Relaxed structures: Rb3SF

In Rb3SF, every Rb atom was replaced by Na, K or Cs. Each began in the structure of Rb3SF, and the atoms and the lattice relaxed within its symmetry.

Rb3SF (Pm-3m), relaxed in WC (GPAW):
{"group": "Pm-3m", "cell": {"a": 5.269}, "sites": [["F", "1b", 0.5, 0.5, 0.5], ["Rb", "3c", 0, 0.5, 0.5], ["S", "1a", 0, 0, 0]]}

Rb3SF (Pm-3m), relaxed in MS2 (VASP):
{"group": "Pm-3m", "cell": {"a": 5.315}, "sites": [["F", "1b", 0.5, 0.5, 0.5], ["Rb", "3c", 0, 0.5, 0.5], ["S", "1a", 0, 0, 0]]}

Rb3SF (Pm-3m), relaxed in LDA (SIESTA):
{"group": "Pm-3m", "cell": {"a": 5.117}, "sites": [["F", "1b", 0.5, 0.5, 0.5], ["Rb", "3c", 0, 0.5, 0.5], ["S", "1a", 0, 0, 0]]}

Na3SF (Pm-3m), unstable to distortion according to a learned potential, relaxed in HSE06 (VASP):
{"group": "Pm-3m", "cell": {"a": 4.408}, "sites": [["F", "1b", 0.5, 0.5, 0.5], ["Na", "3c", 0, 0.5, 0.5], ["S", "1a", 0, 0, 0]]}

Na3SF (Pm-3m), unstable to distortion according to a learned potential, relaxed in PBEsol (VASP):
{"group": "Pm-3m", "cell": {"a": 4.398}, "sites": [["F", "1b", 0.5, 0.5, 0.5], ["Na", "3c", 0, 0.5, 0.5], ["S", "1a", 0, 0, 0]]}

Na3SF (Pm-3m), unstable to distortion according to a learned potential, relaxed in r2SCAN (VASP):
{"group": "Pm-3m", "cell": {"a": 4.374}, "sites": [["F", "1b", 0.5, 0.5, 0.5], ["Na", "3c", 0, 0.5, 0.5], ["S", "1a", 0, 0, 0]]}

Na3SF (Pm-3m), unstable to distortion according to a learned potential, relaxed in WC (GPAW):
{"group": "Pm-3m", "cell": {"a": 4.411}, "sites": [["F", "1b", 0.5, 0.5, 0.5], ["Na", "3c", 0, 0.5, 0.5], ["S", "1a", 0, 0, 0]]}

Na3SF (Pm-3m), unstable to distortion according to a learned potential, relaxed in TM (VASP):
{"group": "Pm-3m", "cell": {"a": 4.381}, "sites": [["F", "1b", 0.5, 0.5, 0.5], ["Na", "3c", 0, 0.5, 0.5], ["S", "1a", 0, 0, 0]]}

Na3SF (Pm-3m), unstable to distortion according to a learned potential, relaxed in LDA (SIESTA):
{"group": "Pm-3m", "cell": {"a": 4.31}, "sites": [["F", "1b", 0.5, 0.5, 0.5], ["Na", "3c", 0, 0.5, 0.5], ["S", "1a", 0, 0, 0]]}

K3SF (Pm-3m), unstable to distortion according to a learned potential, relaxed in HSE06 (VASP):
{"group": "Pm-3m", "cell": {"a": 5.056}, "sites": [["F", "1b", 0.5, 0.5, 0.5], ["K", "3c", 0, 0.5, 0.5], ["S", "1a", 0, 0, 0]]}

K3SF (Pm-3m), unstable to distortion according to a learned potential, relaxed in PBEsol (VASP):
{"group": "Pm-3m", "cell": {"a": 4.997}, "sites": [["F", "1b", 0.5, 0.5, 0.5], ["K", "3c", 0, 0.5, 0.5], ["S", "1a", 0, 0, 0]]}

K3SF (Pm-3m), unstable to distortion according to a learned potential, relaxed in WC (GPAW):
{"group": "Pm-3m", "cell": {"a": 4.994}, "sites": [["F", "1b", 0.5, 0.5, 0.5], ["K", "3c", 0, 0.5, 0.5], ["S", "1a", 0, 0, 0]]}

K3SF (Pm-3m), unstable to distortion according to a learned potential, relaxed in TM (VASP):
{"group": "Pm-3m", "cell": {"a": 4.99}, "sites": [["F", "1b", 0.5, 0.5, 0.5], ["K", "3c", 0, 0.5, 0.5], ["S", "1a", 0, 0, 0]]}

K3SF (Pm-3m), unstable to distortion according to a learned potential, relaxed in LDA (SIESTA):
{"group": "Pm-3m", "cell": {"a": 4.862}, "sites": [["F", "1b", 0.5, 0.5, 0.5], ["K", "3c", 0, 0.5, 0.5], ["S", "1a", 0, 0, 0]]}

Cs3SF (Pm-3m), unstable to distortion according to a learned potential, relaxed in PBEsol (VASP):
{"group": "Pm-3m", "cell": {"a": 5.579}, "sites": [["Cs", "3c", 0, 0.5, 0.5], ["F", "1b", 0.5, 0.5, 0.5], ["S", "1a", 0, 0, 0]]}

Cs3SF (Pm-3m), unstable to distortion according to a learned potential, relaxed in r2SCAN (VASP):
{"group": "Pm-3m", "cell": {"a": 5.652}, "sites": [["Cs", "3c", 0, 0.5, 0.5], ["F", "1b", 0.5, 0.5, 0.5], ["S", "1a", 0, 0, 0]]}

Cs3SF (Pm-3m), unstable to distortion according to a learned potential, relaxed in WC (GPAW):
{"group": "Pm-3m", "cell": {"a": 5.578}, "sites": [["Cs", "3c", 0, 0.5, 0.5], ["F", "1b", 0.5, 0.5, 0.5], ["S", "1a", 0, 0, 0]]}

Cs3SF (Pm-3m), unstable to distortion according to a learned potential, relaxed in MS2 (VASP):
{"group": "Pm-3m", "cell": {"a": 5.646}, "sites": [["Cs", "3c", 0, 0.5, 0.5], ["F", "1b", 0.5, 0.5, 0.5], ["S", "1a", 0, 0, 0]]}

Cs3SF (Pm-3m), unstable to distortion according to a learned potential, relaxed in TM (VASP):
{"group": "Pm-3m", "cell": {"a": 5.587}, "sites": [["Cs", "3c", 0, 0.5, 0.5], ["F", "1b", 0.5, 0.5, 0.5], ["S", "1a", 0, 0, 0]]}

Cs3SF (Pm-3m), unstable to distortion according to a learned potential, relaxed in LDA (SIESTA):
{"group": "Pm-3m", "cell": {"a": 5.4}, "sites": [["Cs", "3c", 0, 0.5, 0.5], ["F", "1b", 0.5, 0.5, 0.5], ["S", "1a", 0, 0, 0]]}

Cs3SF (Pm-3m), held on the lattice of Rb3SF, relaxed in HSE06 (VASP):
{"group": "Pm-3m", "cell": {"a": 5.338}, "sites": [["Cs", "3c", 0, 0.5, 0.5], ["F", "1b", 0.5, 0.5, 0.5], ["S", "1a", 0, 0, 0]]}

Cs3SF (Pm-3m), held on the lattice of Rb3SF, relaxed in PBEsol (VASP):
{"group": "Pm-3m", "cell": {"a": 5.267}, "sites": [["Cs", "3c", 0, 0.5, 0.5], ["F", "1b", 0.5, 0.5, 0.5], ["S", "1a", 0, 0, 0]]}

Cs3SF (Pm-3m), held on the lattice of Rb3SF, relaxed in r2SCAN (VASP):
{"group": "Pm-3m", "cell": {"a": 5.305}, "sites": [["Cs", "3c", 0, 0.5, 0.5], ["F", "1b", 0.5, 0.5, 0.5], ["S", "1a", 0, 0, 0]]}

Cs3SF (Pm-3m), held on the lattice of Rb3SF, relaxed in WC (GPAW):
{"group": "Pm-3m", "cell": {"a": 5.269}, "sites": [["Cs", "3c", 0, 0.5, 0.5], ["F", "1b", 0.5, 0.5, 0.5], ["S", "1a", 0, 0, 0]]}

Cs3SF (Pm-3m), held on the lattice of Rb3SF, relaxed in TM (VASP):
{"group": "Pm-3m", "cell": {"a": 5.265}, "sites": [["Cs", "3c", 0, 0.5, 0.5], ["F", "1b", 0.5, 0.5, 0.5], ["S", "1a", 0, 0, 0]]}

Cs3SF (Pm-3m), held on the lattice of Rb3SF, relaxed in LDA (SIESTA):
{"group": "Pm-3m", "cell": {"a": 5.117}, "sites": [["Cs", "3c", 0, 0.5, 0.5], ["F", "1b", 0.5, 0.5, 0.5], ["S", "1a", 0, 0, 0]]}
